Relaxed structures: Ba5V5O14

In Ba5V5O14, one O atom in 14 (2-fold site) was replaced by C, As or Br. All runs used one cell of 24 atoms, in which the atoms and the lattice relaxed.

Ba5V5O14 (P-3m1), spin-polarized, relaxed in r2SCAN+D3(BJ)-ATM:
{"group": "P-3m1", "cell": {"a": 5.751, "c": 12.009}, "sites": [["Ba", "1a", 0, 0, 0], ["Ba", "2d", "1/3", "2/3", 0.2362], ["Ba", "2d", "1/3", "2/3", 0.5719], ["O", "2d", "1/3", "2/3", 0.009], ["O", "6i", 0.152, 0.304, 0.3963], ["O", "6i", 0.1685, 0.337, 0.8134], ["V", "1b", 0, 0, 0.5], ["V", "2c", 0, 0, 0.2878], ["V", "2d", "1/3", "2/3", 0.8679]]}

C substituting for O (2-fold site) in Ba5V5O14 (P-3m1), 1 in 14, spin-polarized, relaxed in r2SCAN:
24
Lattice="5.7723 0 0 -2.8862 4.999 0 0 0 12.0881" pbc="T T T"
O 2.886 1.666 0.003
C 0 3.333 0.005
V 2.886 1.666 1.658
O 1.479 0.854 2.341
O 4.294 0.854 2.341
O 2.886 3.291 2.341
Ba 0 3.333 2.811
V 0 0 3.526
O 0 1.507 4.83
O -1.581 4.245 4.83
O 1.581 4.245 4.83
Ba 2.886 1.666 5.168
V 0 0 6.018
Ba 0 3.333 7.018
O 1.286 0.742 7.26
O 4.487 0.742 7.26
O 2.886 3.514 7.26
V 0 0 8.61
Ba 2.886 1.666 9.326
O 0 1.619 9.724
O -1.484 4.19 9.724
O 1.484 4.19 9.724
V 0 3.333 10.402
Ba 0 0 12.002

C substituting for O (2-fold site) in Ba5V5O14 (P-3m1), 1 in 14, spin-polarized, relaxed in PBEsol (doubtful):
24
Lattice="5.7255 0 0 -2.8628 4.9585 0 0 0 11.8478" pbc="T T T"
C 0 3.306 0.013
V 2.863 1.653 1.644
O 1.446 0.835 2.345
O 4.279 0.835 2.345
O 2.863 3.289 2.345
Ba 0 3.306 2.751
V 0 0 3.508
O 0 1.522 4.743
O -1.545 4.198 4.743
O 1.545 4.198 4.743
Ba 2.863 1.653 5.056
V 0 0 5.899
Ba 0 3.306 6.87
O 1.31 0.756 7.113
O 4.416 0.756 7.113
O 2.863 3.446 7.113
V 0 0 8.38
Ba 2.863 1.653 9.14
O 0 1.596 9.489
O -1.48 4.16 9.489
O 1.48 4.16 9.489
V 0 3.306 10.159
Ba 0 0 11.78
O 2.863 1.653 11.827

C substituting for O (2-fold site) in Ba5V5O14 (P-3m1), 1 in 14, spin-polarized, relaxed in r2SCAN+D3(BJ)-ATM:
24
Lattice="5.7551 0 0 -2.8776 4.9841 0 0 0 12.0531" pbc="T T T"
C 0 3.323 0.015
V 2.878 1.661 1.645
O 1.472 0.85 2.331
O 4.283 0.85 2.331
O 2.878 3.284 2.331
Ba 0 3.323 2.805
V 0 0 3.512
O 0 1.506 4.815
O -1.573 4.231 4.815
O 1.573 4.231 4.815
Ba 2.878 1.661 5.149
V 0 0 6.001
Ba 0 3.323 7.001
O 1.286 0.742 7.241
O 4.47 0.742 7.241
O 2.878 3.5 7.241
V 0 0 8.588
Ba 2.878 1.661 9.297
O 0 1.613 9.699
O -1.481 4.178 9.699
O 1.481 4.178 9.699
V 0 3.323 10.378
Ba 0 0 11.971
O 2.878 1.661 12.044

As substituting for O (2-fold site) in Ba5V5O14 (P-3m1), 1 in 14, spin-polarized, relaxed in r2SCAN:
24
Lattice="5.7912 0 0 -2.8956 5.0153 0 0 0 12.6643" pbc="T T T"
O 2.896 1.672 0.229
As 0 3.344 0.15
V 2.896 1.672 1.89
O 1.484 0.857 2.576
O 4.307 0.857 2.576
O 2.896 3.302 2.576
Ba 0 3.344 3.235
V 0 0 3.747
O 0 1.503 5.107
O -1.594 4.264 5.107
O 1.594 4.264 5.107
Ba 2.896 1.672 5.444
V 0 0 6.323
Ba 0 3.344 7.209
O 1.314 0.759 7.555
O 4.477 0.759 7.555
O 2.896 3.498 7.555
V 0 0 8.858
Ba 2.896 1.672 9.568
O 0 1.68 10.013
O -1.441 4.175 10.013
O 1.441 4.175 10.013
V 0 3.344 10.605
Ba 0 0 12.63

As substituting for O (2-fold site) in Ba5V5O14 (P-3m1), 1 in 14, spin-polarized, relaxed in PBEsol (doubtful):
24
Lattice="5.7342 0 0 -2.8671 4.966 0 0 0 12.4325" pbc="T T T"
O 2.867 1.655 0.192
As 0 3.311 0.153
V 2.867 1.655 1.86
O 1.451 0.838 2.574
O 4.283 0.838 2.574
O 2.867 3.291 2.574
Ba 0 3.311 3.164
V 0 0 3.73
O 0 1.507 5.025
O -1.562 4.213 5.025
O 1.562 4.213 5.025
Ba 2.867 1.655 5.33
V 0 0 6.224
Ba 0 3.311 7.086
O 1.328 0.766 7.412
O 4.407 0.766 7.412
O 2.867 3.433 7.412
V 0 0 8.646
Ba 2.867 1.655 9.435
O 0 1.642 9.775
O -1.445 4.145 9.775
O 1.445 4.145 9.775
V 0 3.311 10.371
Ba 0 0 12.422

As substituting for O (2-fold site) in Ba5V5O14 (P-3m1), 1 in 14, spin-polarized, relaxed in r2SCAN+D3(BJ)-ATM:
24
Lattice="5.7722 0 0 -2.8861 4.9989 0 0 0 12.5951" pbc="T T T"
O 2.886 1.666 0.19
As 0 3.333 0.166
V 2.886 1.666 1.854
O 1.477 0.853 2.546
O 4.295 0.853 2.546
O 2.886 3.293 2.546
Ba 0 3.333 3.218
V 0 0 3.715
O 0 1.501 5.077
O -1.587 4.249 5.077
O 1.587 4.249 5.077
Ba 2.886 1.666 5.409
V 0 0 6.292
Ba 0 3.333 7.179
O 1.314 0.759 7.519
O 4.458 0.759 7.519
O 2.886 3.482 7.519
V 0 0 8.818
Ba 2.886 1.666 9.541
O 0 1.67 9.972
O -1.44 4.164 9.972
O 1.44 4.164 9.972
V 0 3.333 10.56
Ba 0 0 12.558

Br substituting for O (2-fold site) in Ba5V5O14 (P-3m1), 1 in 14, spin-polarized, relaxed in r2SCAN:
24
Lattice="5.8147 0 0 -2.9074 5.0357 0 0 0 12.6161" pbc="T T T"
O 2.907 1.679 0.127
Br 0 3.357 0.282
V 2.907 1.679 1.825
O 1.489 0.86 2.476
O 4.325 0.86 2.476
O 2.907 3.316 2.476
Ba 0 3.357 3.302
V 0 0 3.704
O 0 1.522 5.065
O -1.589 4.275 5.065
O 1.589 4.275 5.065
Ba 2.907 1.679 5.471
V 0 0 6.29
Ba 0 3.357 7.145
O 1.312 0.758 7.56
O 4.502 0.758 7.56
O 2.907 3.52 7.56
V 0 0 8.876
Ba 2.907 1.679 9.515
O 0 1.603 10.081
O -1.519 4.234 10.081
O 1.519 4.234 10.081
V 0 3.357 10.511
Ba 0 0 12.493

Br substituting for O (2-fold site) in Ba5V5O14 (P-3m1), 1 in 14, spin-polarized, relaxed in PBEsol (doubtful):
24
Lattice="5.7525 0 0 -2.8762 4.9818 0 0 0 12.4319" pbc="T T T"
O 2.876 1.661 0.104
Ba 0 0 0.154
Br 0 3.321 0.269
V 2.876 1.661 1.811
O 1.441 0.832 2.474
O 4.312 0.832 2.474
O 2.876 3.318 2.474
Ba 0 3.321 3.256
V 0 0 3.714
O 0 1.516 5.011
O -1.563 4.224 5.011
O 1.563 4.224 5.011
Ba 2.876 1.661 5.386
V 0 0 6.227
Ba 0 3.321 7.068
O 1.331 0.768 7.43
O 4.422 0.768 7.43
O 2.876 3.445 7.43
V 0 0 8.696
Ba 2.876 1.661 9.372
O 0 1.614 9.805
O -1.479 4.175 9.805
O 1.479 4.175 9.805
V 0 3.321 10.315

Br substituting for O (2-fold site) in Ba5V5O14 (P-3m1), 1 in 14, spin-polarized, relaxed in r2SCAN+D3(BJ)-ATM:
24
Lattice="5.7954 0 0 -2.8977 5.019 0 0 0 12.5619" pbc="T T T"
O 2.898 1.673 0.1
Br 0 3.346 0.289
V 2.898 1.673 1.8
O 1.481 0.855 2.454
O 4.315 0.855 2.454
O 2.898 3.309 2.454
Ba 0 3.346 3.287
V 0 0 3.678
O 0 1.518 5.042
O -1.583 4.26 5.042
O 1.583 4.26 5.042
Ba 2.898 1.673 5.443
V 0 0 6.267
Ba 0 3.346 7.124
O 1.313 0.758 7.531
O 4.483 0.758 7.531
O 2.898 3.503 7.531
V 0 0 8.84
Ba 2.898 1.673 9.496
O 0 1.596 10.044
O -1.515 4.221 10.044
O 1.515 4.221 10.044
V 0 3.346 10.475
Ba 0 0 12.453
